Relaxed structures: Ru2Co3Ni

Hydrostatic pressure was applied to Ru2Co3Ni. The atoms and the lattice relaxed at each pressure.

Ru2Co3Ni (Pm), spin-polarized, relaxed in PBEsol (VASP):
{"group": "Pm", "cell": {"a": 6.009, "b": 2.574, "c": 9.15, "beta": 104.81}, "sites": [["Co", "1a", 0.0342, 0, 0.6443], ["Co", "1a", 0.2963, 0, 0.0268], ["Co", "1a", 0.7047, 0, 0.974], ["Co", "1b", 0.0205, 0.5, 0.129], ["Co", "1b", 0.3013, 0.5, 0.5312], ["Co", "1b", 0.9704, 0.5, 0.8599], ["Ni", "1a", 0.6443, 0, 0.7], ["Ni", "1b", 0.6346, 0.5, 0.185], ["Ru", "1a", 0.3595, 0, 0.3049], ["Ru", "1a", 0.9723, 0, 0.358], ["Ru", "1b", 0.3657, 0.5, 0.8115], ["Ru", "1b", 0.6963, 0.5, 0.4754]]}

Ru2Co3Ni (Pm), at 1.5 GPa, spin-polarized, relaxed in r2SCAN (VASP):
{"group": "Pm", "cell": {"a": 6.044, "b": 2.592, "c": 9.296, "beta": 104.8}, "sites": [["Co", "1a", 0.0354, 0, 0.6463], ["Co", "1a", 0.2941, 0, 0.0285], ["Co", "1a", 0.707, 0, 0.9767], ["Co", "1b", 0.0186, 0.5, 0.1258], ["Co", "1b", 0.3028, 0.5, 0.5353], ["Co", "1b", 0.9694, 0.5, 0.8576], ["Ni", "1a", 0.6446, 0, 0.6986], ["Ni", "1b", 0.6298, 0.5, 0.1831], ["Ru", "1a", 0.3606, 0, 0.3072], ["Ru", "1a", 0.9697, 0, 0.354], ["Ru", "1b", 0.3703, 0.5, 0.8135], ["Ru", "1b", 0.6978, 0.5, 0.4735]]}

Ru2Co3Ni (Pm), at 1.5 GPa, spin-polarized, relaxed in PBEsol (VASP):
{"group": "Pm", "cell": {"a": 5.998, "b": 2.569, "c": 9.132, "beta": 104.82}, "sites": [["Co", "1a", 0.0343, 0, 0.6443], ["Co", "1a", 0.2962, 0, 0.0267], ["Co", "1a", 0.7048, 0, 0.974], ["Co", "1b", 0.0205, 0.5, 0.1289], ["Co", "1b", 0.3013, 0.5, 0.5312], ["Co", "1b", 0.9703, 0.5, 0.8599], ["Ni", "1a", 0.6443, 0, 0.7001], ["Ni", "1b", 0.6346, 0.5, 0.1849], ["Ru", "1a", 0.3595, 0, 0.3048], ["Ru", "1a", 0.9723, 0, 0.3579], ["Ru", "1b", 0.3657, 0.5, 0.8116], ["Ru", "1b", 0.6963, 0.5, 0.4756]]}

Ru2Co3Ni (Pm), at 3 GPa, spin-polarized, relaxed in r2SCAN (VASP):
{"group": "Pm", "cell": {"a": 6.033, "b": 2.587, "c": 9.277, "beta": 104.81}, "sites": [["Co", "1a", 0.0353, 0, 0.6462], ["Co", "1a", 0.2943, 0, 0.0285], ["Co", "1a", 0.7069, 0, 0.9766], ["Co", "1b", 0.0187, 0.5, 0.1258], ["Co", "1b", 0.3029, 0.5, 0.5353], ["Co", "1b", 0.9693, 0.5, 0.8577], ["Ni", "1a", 0.6446, 0, 0.6987], ["Ni", "1b", 0.6299, 0.5, 0.183], ["Ru", "1a", 0.3605, 0, 0.307], ["Ru", "1a", 0.9697, 0, 0.354], ["Ru", "1b", 0.3702, 0.5, 0.8134], ["Ru", "1b", 0.6977, 0.5, 0.4737]]}

Ru2Co3Ni (Pm), at 3 GPa, spin-polarized, relaxed in PBEsol (VASP):
{"group": "Pm", "cell": {"a": 5.987, "b": 2.565, "c": 9.114, "beta": 104.84}, "sites": [["Co", "1a", 0.0343, 0, 0.6443], ["Co", "1a", 0.2961, 0, 0.0267], ["Co", "1a", 0.7048, 0, 0.974], ["Co", "1b", 0.0205, 0.5, 0.1289], ["Co", "1b", 0.3014, 0.5, 0.5313], ["Co", "1b", 0.9702, 0.5, 0.8599], ["Ni", "1a", 0.6444, 0, 0.7002], ["Ni", "1b", 0.6346, 0.5, 0.1848], ["Ru", "1a", 0.3595, 0, 0.3046], ["Ru", "1a", 0.9722, 0, 0.3579], ["Ru", "1b", 0.3657, 0.5, 0.8116], ["Ru", "1b", 0.6963, 0.5, 0.4758]]}

Ru2Co3Ni (Pm), at 4.5 GPa, spin-polarized, relaxed in r2SCAN (VASP):
{"group": "Pm", "cell": {"a": 6.022, "b": 2.582, "c": 9.259, "beta": 104.81}, "sites": [["Co", "1a", 0.0352, 0, 0.6462], ["Co", "1a", 0.2944, 0, 0.0284], ["Co", "1a", 0.7069, 0, 0.9765], ["Co", "1b", 0.0188, 0.5, 0.1258], ["Co", "1b", 0.3029, 0.5, 0.5352], ["Co", "1b", 0.9693, 0.5, 0.8578], ["Ni", "1a", 0.6447, 0, 0.6989], ["Ni", "1b", 0.63, 0.5, 0.1829], ["Ru", "1a", 0.3604, 0, 0.3069], ["Ru", "1a", 0.9697, 0, 0.3541], ["Ru", "1b", 0.3701, 0.5, 0.8134], ["Ru", "1b", 0.6977, 0.5, 0.4739]]}

Ru2Co3Ni (Pm), at 4.5 GPa, spin-polarized, relaxed in PBEsol (VASP):
{"group": "Pm", "cell": {"a": 5.976, "b": 2.561, "c": 9.096, "beta": 104.86}, "sites": [["Co", "1a", 0.0344, 0, 0.6442], ["Co", "1a", 0.296, 0, 0.0266], ["Co", "1a", 0.7049, 0, 0.974], ["Co", "1b", 0.0205, 0.5, 0.1289], ["Co", "1b", 0.3015, 0.5, 0.5313], ["Co", "1b", 0.9701, 0.5, 0.8599], ["Ni", "1a", 0.6445, 0, 0.7003], ["Ni", "1b", 0.6345, 0.5, 0.1847], ["Ru", "1a", 0.3594, 0, 0.3045], ["Ru", "1a", 0.9721, 0, 0.3578], ["Ru", "1b", 0.3658, 0.5, 0.8117], ["Ru", "1b", 0.6963, 0.5, 0.476]]}
